Relaxed structures: MgHf2Zr

One point defect at a time was put into MgHf2Zr: Hf vacancy (site 3 of 4); Zr-on-Hf antisite (site 3 of 4). The perfect cell has 24 atoms. Its lattice was held, and the atoms relaxed.

A neutral Hf vacancy (site 3 of 4) in MgHf2Zr (Pmm2), 24-atom cell, relaxed in PBEsol (VASP):
{"group": "Amm2", "cell": {"a": 15.197, "b": 6.188, "c": 10.949}, "sites": [["Hf", "2b", 0.5, 0, 0.8383], ["Hf", "4c", 0.1648, 0, 0.8297], ["Hf", "4c", 0.1689, 0, 0.3304], ["Hf", "4e", 0.5, 0.2432, 0.0908], ["Hf", "8f", 0.1701, 0.2491, 0.5781], ["Mg", "4c", 0.3361, 0, 0.0008], ["Mg", "4c", 0.3406, 0, 0.4973], ["Mg", "4d", 0, 0.2476, 0.2442], ["Zr", "2a", 0, 0, 0.0016], ["Zr", "2a", 0, 0, 0.5036], ["Zr", "8f", 0.3296, 0.2462, 0.7568]]}

A neutral Zr-on-Hf antisite (site 3 of 4) in MgHf2Zr (Pmm2), 24-atom cell, relaxed in PBEsol (VASP):
{"group": "Amm2", "cell": {"a": 15.197, "b": 6.188, "c": 10.949}, "sites": [["Hf", "2b", 0.5, 0, 0.83], ["Hf", "4c", 0.1633, 0, 0.3325], ["Hf", "4c", 0.1634, 0, 0.8327], ["Hf", "4e", 0.5, 0.2497, 0.5862], ["Hf", "8f", 0.169, 0.25, 0.5809], ["Mg", "4c", 0.3346, 0, 0.498], ["Mg", "4c", 0.335, 0, 0.9979], ["Mg", "4d", 0, 0.25, 0.2457], ["Zr", "2a", 0, 0, 0.0054], ["Zr", "2a", 0, 0, 0.5053], ["Zr", "2b", 0.5, 0, 0.3298], ["Zr", "8f", 0.3268, 0.2494, 0.7549]]}
